Relaxed structures: S

Biaxial strain was applied to pure S in the (0001) plane. Positive strain is tensile. The atoms and the rest of the lattice relaxed, so that the only stress is the imposed one.

S (P3221), relaxed in PBEsol+D3 (SIESTA):
{"group": "P3_221", "cell": {"a": 7.147, "c": 4.391}, "sites": [["S", "3b", 0, 0.8778, "5/6"], ["S", "6c", 0.2275, 0.5362, 0.0683]]}

S (P3221), -0.75% biaxial strain in the (0001) plane, relaxed in r2SCAN+D3(BJ) (VASP):
{"group": "P3_221", "cell": {"a": 7.48, "c": 4.36}, "sites": [["S", "3b", 0, 0.8869, "5/6"], ["S", "6c", 0.2337, 0.5456, 0.0714]]}

S (P3221), -0.75% biaxial strain in the (0001) plane, relaxed in rev-vdW-DF2 (VASP):
{"group": "P3_221", "cell": {"a": 7.391, "c": 4.392}, "sites": [["S", "3b", 0, 0.8834, "5/6"], ["S", "6c", 0.2308, 0.5421, 0.0695]]}

S (P3221), -0.75% biaxial strain in the (0001) plane, relaxed in r2SCAN+D4 (VASP):
{"group": "P3_221", "cell": {"a": 7.53, "c": 4.362}, "sites": [["S", "3b", 0, 0.8877, "5/6"], ["S", "6c", 0.2339, 0.5467, 0.0727]]}

S (P3221), -0.75% biaxial strain in the (0001) plane, relaxed in PBEsol+D3 (SIESTA):
{"group": "P3_221", "cell": {"a": 7.094, "c": 4.395}, "sites": [["S", "3b", 0, 0.8769, "5/6"], ["S", "6c", 0.2278, 0.5348, 0.0659]]}

S (P3221), +0.75% biaxial strain in the (0001) plane, relaxed in r2SCAN+D3(BJ) (VASP):
{"group": "P3_221", "cell": {"a": 7.593, "c": 4.354}, "sites": [["S", "3b", 0, 0.8886, "5/6"], ["S", "6c", 0.2334, 0.5481, 0.0753]]}

S (P3221), +0.75% biaxial strain in the (0001) plane, relaxed in rev-vdW-DF2 (VASP):
{"group": "P3_221", "cell": {"a": 7.503, "c": 4.386}, "sites": [["S", "3b", 0, 0.8851, "5/6"], ["S", "6c", 0.2317, 0.5441, 0.071]]}

S (P3221), +0.75% biaxial strain in the (0001) plane, relaxed in r2SCAN+D4 (VASP):
{"group": "P3_221", "cell": {"a": 7.644, "c": 4.358}, "sites": [["S", "3b", 0, 0.8894, "5/6"], ["S", "6c", 0.234, 0.549, 0.0761]]}

S (P3221), +0.75% biaxial strain in the (0001) plane, relaxed in PBEsol+D3 (SIESTA):
{"group": "P3_221", "cell": {"a": 7.201, "c": 4.389}, "sites": [["S", "3b", 0, 0.8788, "5/6"], ["S", "6c", 0.2269, 0.5378, 0.0705]]}

S (P3221), +1.5% biaxial strain in the (0001) plane, relaxed in r2SCAN+D3(BJ) (VASP):
{"group": "P3_221", "cell": {"a": 7.65, "c": 4.352}, "sites": [["S", "3b", 0, 0.8893, "5/6"], ["S", "6c", 0.2363, 0.5477, 0.0705]]}

S (P3221), +1.5% biaxial strain in the (0001) plane, relaxed in rev-vdW-DF2 (VASP):
{"group": "P3_221", "cell": {"a": 7.558, "c": 4.384}, "sites": [["S", "3b", 0, 0.886, "5/6"], ["S", "6c", 0.2319, 0.5452, 0.072]]}

S (P3221), +1.5% biaxial strain in the (0001) plane, relaxed in r2SCAN+D4 (VASP):
{"group": "P3_221", "cell": {"a": 7.7, "c": 4.355}, "sites": [["S", "3b", 0, 0.8902, "5/6"], ["S", "6c", 0.2373, 0.5484, 0.0704]]}

S (P3221), +1.5% biaxial strain in the (0001) plane, relaxed in PBEsol+D3 (SIESTA):
{"group": "P3_221", "cell": {"a": 7.255, "c": 4.386}, "sites": [["S", "3b", 0, 0.8798, "5/6"], ["S", "6c", 0.2266, 0.5393, 0.0728]]}

S (P3221), +1.5% biaxial strain in the (0001) plane, other dimensions held, relaxed in r2SCAN+D3(BJ) (VASP):
{"group": "P3_221", "cell": {"a": 7.65, "c": 4.357}, "sites": [["S", "3b", 0, 0.8894, "5/6"], ["S", "6c", 0.2358, 0.5481, 0.0719]]}

S (P3221), +1.5% biaxial strain in the (0001) plane, other dimensions held, relaxed in rev-vdW-DF2 (VASP):
{"group": "P3_221", "cell": {"a": 7.558, "c": 4.389}, "sites": [["S", "3b", 0, 0.8861, "5/6"], ["S", "6c", 0.2321, 0.5452, 0.0719]]}

S (P3221), +1.5% biaxial strain in the (0001) plane, other dimensions held, relaxed in r2SCAN+D4 (VASP):
{"group": "P3_221", "cell": {"a": 7.7, "c": 4.359}, "sites": [["S", "3b", 0, 0.8902, "5/6"], ["S", "6c", 0.2364, 0.5489, 0.0723]]}

S (P3221), +1.5% biaxial strain in the (0001) plane, other dimensions held, relaxed in PBEsol+D3 (SIESTA):
{"group": "P3_221", "cell": {"a": 7.255, "c": 4.391}, "sites": [["S", "3b", 0, 0.8798, "5/6"], ["S", "6c", 0.2273, 0.539, 0.0716]]}
